Relaxed structures: AgHgPS4

One point defect at a time was put into AgHgPS4: P vacancy; P-on-Hg antisite. The perfect cell has 28 atoms. Its lattice was held, and the atoms relaxed.

AgHgPS4 (Pc), relaxed in PBEsol:
{"group": "Pc", "cell": {"a": 6.222, "b": 6.403, "c": 9.649, "beta": 129.22}, "sites": [["Ag", "2a", 0.9997, 0.1379, 0.0016], ["Hg", "2a", 0.2415, 0.3179, 0.7426], ["P", "2a", 0.4878, 0.1816, 0.4964], ["S", "2a", 0.118, 0.3082, 0.2795], ["S", "2a", 0.428, 0.1256, 0.0294], ["S", "2a", 0.6274, 0.3522, 0.7217], ["S", "2a", 0.7737, 0.2125, 0.4541]]}

A neutral P vacancy in AgHgPS4 (Pc), 28-atom cell, relaxed in PBEsol:
27
Lattice="6.2223 6.4033 0.0018 -6.2223 6.4033 -0.0018 -6.1031 0 7.4743" pbc="T T T"
P 3.276 5.19 0.076
P -3.209 5.279 0.126
S 1.26 4.942 0.343
S -5.187 5.244 0.656
S -2.069 4.306 1.549
S -1.96 10.843 1.737
Hg -3.146 1.935 1.856
Hg -3.07 8.495 1.936
S 0.578 8.519 1.903
S 0.629 2.405 2.034
S 0.667 5.503 3.515
S -6.15 7.399 3.534
P 0.164 7.487 3.649
Ag -3.039 12.006 3.687
Ag -2.33 5.236 3.806
S -1.958 1.431 4.027
S -1.878 7.701 4.035
S -4.968 1.954 5.173
S -5.114 8.032 5.185
Hg -5.855 10.566 5.841
S -2.908 10.573 5.83
S -2.239 4.01 5.941
Hg -6.58 3.822 6.067
S -2.306 7.161 7.206
Ag -6.011 1.073 7.347
Ag -6.108 7.027 7.278
S -8.59 7.183 7.28

A neutral P-on-Hg antisite in AgHgPS4 (Pc), 28-atom cell, spin-polarized, relaxed in PBEsol:
28
Lattice="6.2223 6.4033 0.0018 -6.2223 6.4033 -0.0018 -6.1031 0 7.4743" pbc="T T T"
Ag -0.029 0.92 0.034
P 3.215 5.311 0.005
Ag 0.129 7.288 0.02
P -3.088 5.145 0.08
S -2.377 7.213 0.102
S -5.128 5.067 0.349
S 1.186 5.013 0.389
S -1.937 11.022 1.581
S -2.092 4.346 1.674
P -2.888 8.299 1.864
Hg -2.955 1.887 1.971
S 0.395 2.272 2.119
S 0.72 8.685 2.077
S -5.626 5.614 3.518
S 0.693 5.576 3.513
Ag -3.047 11.877 3.644
Ag -3.143 5.49 3.678
P 0.209 7.562 3.718
S -1.945 7.701 3.714
P -6.234 7.593 3.765
S -8.259 7.72 4.238
S -5.217 1.99 5.407
S -5.176 8.369 5.372
Hg -6.091 4.492 5.711
Hg -6.139 10.732 5.667
S -8.642 4.191 5.815
S -2.442 4.21 5.781
S -2.435 7.306 7.148
